Relaxed structures: HfFePdAl

One point defect at a time was put into HfFePdAl: Pd vacancy; Al-on-Pd antisite; Pd-on-Hf antisite. The perfect cell has 32 atoms. Its lattice was held, and the atoms relaxed.

A neutral Pd vacancy in HfFePdAl (I-4m2), 32-atom cell, spin-polarized, relaxed in PBEsol:
{"group": "I-4m2", "cell": {"a": 8.707, "c": 12.448}, "sites": [["Al", "8i", 0, 0.2529, 0.1263], ["Al", "8i", 0, 0.2545, 0.6269], ["Fe", "2c", 0, 0.5, 0.25], ["Fe", "2d", 0, 0.5, 0.75], ["Fe", "4e", 0, 0, 0.253], ["Fe", "8g", 0.2466, 0.2466, 0.5], ["Hf", "8i", 0, 0.2228, 0.889], ["Hf", "8i", 0, 0.25, 0.3747], ["Pd", "2b", 0, 0, 0.5], ["Pd", "4f", 0, 0.5, 0.503], ["Pd", "8h", 0.2465, 0.2535, 0.75]]}

A neutral Pd vacancy in HfFePdAl (I-4m2), 32-atom cell, spin-polarized, relaxed in r2SCAN (doubtful):
{"group": "I-4m2", "cell": {"a": 8.824, "c": 12.522}, "sites": [["Al", "8i", 0, 0.2504, 0.6257], ["Al", "8i", 0, 0.2525, 0.1263], ["Fe", "2c", 0, 0.5, 0.25], ["Fe", "2d", 0, 0.5, 0.75], ["Fe", "4e", 0, 0, 0.2528], ["Fe", "8g", 0.2467, 0.2467, 0.5], ["Hf", "8i", 0, 0.2255, 0.8876], ["Hf", "8i", 0, 0.2514, 0.3745], ["Pd", "2b", 0, 0, 0.5], ["Pd", "4f", 0, 0.5, 0.5042], ["Pd", "8h", 0.246, 0.254, 0.75]]}

A neutral Al-on-Pd antisite in HfFePdAl (I-4m2), 32-atom cell, spin-polarized, relaxed in PBEsol:
{"group": "I-4m2", "cell": {"a": 8.707, "c": 12.448}, "sites": [["Al", "2a", 0, 0, 0], ["Al", "8i", 0, 0.2499, 0.6248], ["Al", "8i", 0, 0.2508, 0.1255], ["Fe", "2c", 0, 0.5, 0.25], ["Fe", "2d", 0, 0.5, 0.75], ["Fe", "4e", 0, 0, 0.2464], ["Fe", "8g", 0.2467, 0.2467, 0], ["Hf", "8i", 0, 0.2503, 0.3748], ["Hf", "8i", 0, 0.2525, 0.8739], ["Pd", "2b", 0, 0, 0.5], ["Pd", "4f", 0, 0.5, 0.0009], ["Pd", "8h", 0.2496, 0.2504, 0.25]]}

A neutral Al-on-Pd antisite in HfFePdAl (I-4m2), 32-atom cell, spin-polarized, relaxed in r2SCAN:
{"group": "I-4m2", "cell": {"a": 8.824, "c": 12.522}, "sites": [["Al", "2a", 0, 0, 0], ["Al", "8i", 0, 0.2488, 0.6245], ["Al", "8i", 0, 0.2506, 0.1255], ["Fe", "2c", 0, 0.5, 0.25], ["Fe", "2d", 0, 0.5, 0.75], ["Fe", "4e", 0, 0, 0.2451], ["Fe", "8g", 0.2461, 0.2461, 0], ["Hf", "8i", 0, 0.25, 0.3749], ["Hf", "8i", 0, 0.2545, 0.8733], ["Pd", "2b", 0, 0, 0.5], ["Pd", "4f", 0, 0.5, 0.0014], ["Pd", "8h", 0.2491, 0.2509, 0.25]]}

A neutral Pd-on-Hf antisite in HfFePdAl (I-4m2), 32-atom cell, spin-polarized, relaxed in PBEsol:
{"group": "I-4m2", "cell": {"a": 8.707, "c": 12.448}, "sites": [["Al", "2a", 0, 0, 0], ["Al", "2b", 0, 0, 0.5], ["Al", "4f", 0, 0.5, 0.5022], ["Al", "8h", 0.2462, 0.2538, 0.75], ["Fe", "8i", 0, 0.2534, 0.1263], ["Fe", "8i", 0, 0.2591, 0.6295], ["Hf", "2c", 0, 0.5, 0.25], ["Hf", "4e", 0, 0, 0.2491], ["Hf", "8g", 0.2499, 0.2499, 0.5], ["Pd", "2d", 0, 0.5, 0.75], ["Pd", "8i", 0, 0.2464, 0.8774], ["Pd", "8i", 0, 0.2501, 0.374]]}

A neutral Pd-on-Hf antisite in HfFePdAl (I-4m2), 32-atom cell, spin-polarized, relaxed in r2SCAN:
{"group": "I-4m2", "cell": {"a": 8.824, "c": 12.522}, "sites": [["Al", "2a", 0, 0, 0], ["Al", "2b", 0, 0, 0.5], ["Al", "4f", 0, 0.5, 0.5008], ["Al", "8h", 0.2489, 0.2511, 0.75], ["Fe", "8i", 0, 0.2535, 0.1257], ["Fe", "8i", 0, 0.2622, 0.6322], ["Hf", "2c", 0, 0.5, 0.25], ["Hf", "4e", 0, 0, 0.249], ["Hf", "8g", 0.25, 0.25, 0], ["Pd", "2d", 0, 0.5, 0.75], ["Pd", "8i", 0, 0.2453, 0.8777], ["Pd", "8i", 0, 0.2496, 0.3745]]}
